Relaxed structures: GeSb2S4

In GeSb2S4, one S atom in 16 (site 2 of 4) was replaced by Se, Br or I. All runs used one cell of 28 atoms, in which the atoms and the lattice relaxed.

GeSb2S4 (R3m), relaxed in rev-vdW-DF2 (VASP):
{"group": "R3m", "cell": {"a": 3.865, "c": 37.644}, "sites": [["Ge", "3a", 0, 0, 0.5673], ["S", "3a", 0, 0, 0.1338], ["S", "3a", 0, 0, 0.2913], ["S", "3a", 0, 0, 0.7121], ["S", "3a", 0, 0, 0.8691], ["Sb", "3a", 0, 0, 0.4285], ["Sb", "3a", 0, 0, 0.998]]}

Se substituting for S (site 2 of 4) in GeSb2S4 (R3m), 1 in 16, relaxed in rev-vdW-DF2 (VASP):
{"group": "R3m", "cell": {"a": 7.752, "c": 37.709}, "sites": [["Ge", "3a", 0, 0, 0.5675], ["Ge", "9b", 0.001, 0.5005, 0.5677], ["S", "3a", 0, 0, 0.2915], ["S", "3a", 0, 0, 0.7113], ["S", "3a", 0, 0, 0.8696], ["S", "9b", 0.1674, 0.3348, 0.6245], ["S", "9b", 0.1676, 0.3352, 0.2029], ["S", "9b", 0.1677, 0.3355, 0.4662], ["S", "9b", 0.1679, 0.3357, 0.0449], ["Sb", "3a", 0, 0, 0.4267], ["Sb", "3a", 0, 0, 0.9968], ["Sb", "9b", 0.0008, 0.5004, 0.9982], ["Sb", "9b", 0.0028, 0.5014, 0.4284], ["Se", "3a", 0, 0, 0.1383]]}

Se substituting for S (site 2 of 4) in GeSb2S4 (R3m), 1 in 16, relaxed in r2SCAN+rVV10 (VASP):
{"group": "R3m", "cell": {"a": 7.699, "c": 38.454}, "sites": [["Ge", "3a", 0, 0, 0.4316], ["Ge", "9b", 0.1673, 0.3346, 0.7649], ["S", "3a", 0, 0, 0.1284], ["S", "3a", 0, 0, 0.2878], ["S", "3a", 0, 0, 0.7061], ["S", "9b", 0.0032, 0.5016, 0.1284], ["S", "9b", 0.0041, 0.5021, 0.7079], ["S", "9b", 0.0057, 0.5029, 0.8698], ["S", "9b", 0.0088, 0.5044, 0.2892], ["Sb", "3a", 0, 0, 0.0058], ["Sb", "3a", 0, 0, 0.5778], ["Sb", "9b", 0.1677, 0.3354, 0.3342], ["Sb", "9b", 0.169, 0.338, 0.9053], ["Se", "3a", 0, 0, 0.8632]]}

Se substituting for S (site 2 of 4) in GeSb2S4 (R3m), 1 in 16, relaxed in LDA (CP2K):
{"group": "R3m", "cell": {"a": 7.635, "c": 36.255}, "sites": [["Ge", "3a", 0, 0, 0.5677], ["Ge", "9b", 0.0012, 0.5006, 0.568], ["S", "3a", 0, 0, 0.2882], ["S", "3a", 0, 0, 0.7111], ["S", "3a", 0, 0, 0.8689], ["S", "9b", 0.167, 0.3339, 0.6214], ["S", "9b", 0.1671, 0.3342, 0.0451], ["S", "9b", 0.1672, 0.3343, 0.4695], ["S", "9b", 0.1674, 0.3349, 0.2023], ["Sb", "3a", 0, 0, 0.429], ["Sb", "3a", 0, 0, 0.9964], ["Sb", "9b", 0.0003, 0.5002, 0.9968], ["Sb", "9b", 0.0025, 0.5013, 0.4296], ["Se", "3a", 0, 0, 0.1407]]}

Br substituting for S (site 2 of 4) in GeSb2S4 (R3m), 1 in 16, relaxed in rev-vdW-DF2 (VASP):
{"group": "R3m", "cell": {"a": 7.74, "c": 38.709}, "sites": [["Br", "3a", 0, 0, 0.8581], ["Ge", "3a", 0, 0, 0.4297], ["Ge", "9b", 0.1684, 0.3368, 0.7644], ["S", "3a", 0, 0, 0.1289], ["S", "3a", 0, 0, 0.2826], ["S", "3a", 0, 0, 0.7078], ["S", "9b", 0.0028, 0.5014, 0.8706], ["S", "9b", 0.0033, 0.5016, 0.7085], ["S", "9b", 0.004, 0.502, 0.127], ["S", "9b", 0.0043, 0.5021, 0.2901], ["Sb", "3a", 0, 0, 0.003], ["Sb", "3a", 0, 0, 0.5761], ["Sb", "9b", 0.0008, 0.5004, 0.0033], ["Sb", "9b", 0.1707, 0.3413, 0.9073]]}

Br substituting for S (site 2 of 4) in GeSb2S4 (R3m), 1 in 16, relaxed in LDA (CP2K):
{"group": "R3m", "cell": {"a": 7.581, "c": 37.496}, "sites": [["Br", "3a", 0, 0, 0.8545], ["Ge", "3a", 0, 0, 0.4292], ["Ge", "9b", 0.1689, 0.3377, 0.7641], ["S", "3a", 0, 0, 0.1294], ["S", "3a", 0, 0, 0.2817], ["S", "3a", 0, 0, 0.7107], ["S", "9b", 0.0023, 0.5012, 0.8673], ["S", "9b", 0.0042, 0.5021, 0.2903], ["S", "9b", 0.0043, 0.5022, 0.7122], ["S", "9b", 0.0059, 0.5029, 0.1274], ["Sb", "3a", 0, 0, 0.0038], ["Sb", "3a", 0, 0, 0.5743], ["Sb", "9b", 0.003, 0.5015, 0.0048], ["Sb", "9b", 0.1698, 0.3396, 0.9061]]}

I substituting for S (site 2 of 4) in GeSb2S4 (R3m), 1 in 16, relaxed in rev-vdW-DF2 (VASP):
{"group": "R3m", "cell": {"a": 7.76, "c": 39.28}, "sites": [["Ge", "3a", 0, 0, 0.428], ["Ge", "9b", 0.1693, 0.3386, 0.7628], ["I", "3a", 0, 0, 0.8555], ["S", "3a", 0, 0, 0.1272], ["S", "3a", 0, 0, 0.2847], ["S", "3a", 0, 0, 0.7073], ["S", "9b", 0.0028, 0.5014, 0.7079], ["S", "9b", 0.0041, 0.502, 0.8731], ["S", "9b", 0.0048, 0.5024, 0.291], ["S", "9b", 0.0051, 0.5026, 0.1248], ["Sb", "3a", 0, 0, 0.0031], ["Sb", "3a", 0, 0, 0.5778], ["Sb", "9b", 0.1668, 0.3336, 0.3366], ["Sb", "9b", 0.1711, 0.3421, 0.9093]]}

I substituting for S (site 2 of 4) in GeSb2S4 (R3m), 1 in 16, relaxed in LDA (CP2K):
{"group": "R3m", "cell": {"a": 7.604, "c": 38.286}, "sites": [["Ge", "3a", 0, 0, 0.5729], ["Ge", "9b", 0.0064, 0.5032, 0.5716], ["I", "3a", 0, 0, 0.1471], ["S", "3a", 0, 0, 0.2902], ["S", "3a", 0, 0, 0.7157], ["S", "3a", 0, 0, 0.8733], ["S", "9b", 0.1685, 0.337, 0.4622], ["S", "9b", 0.1688, 0.3375, 0.6223], ["S", "9b", 0.169, 0.338, 0.0419], ["S", "9b", 0.17, 0.3399, 0.209], ["Sb", "3a", 0, 0, 0.4233], ["Sb", "3a", 0, 0, 0.996], ["Sb", "9b", 0.0066, 0.5033, 0.4246], ["Sb", "9b", 0.1675, 0.3351, 0.3287]]}
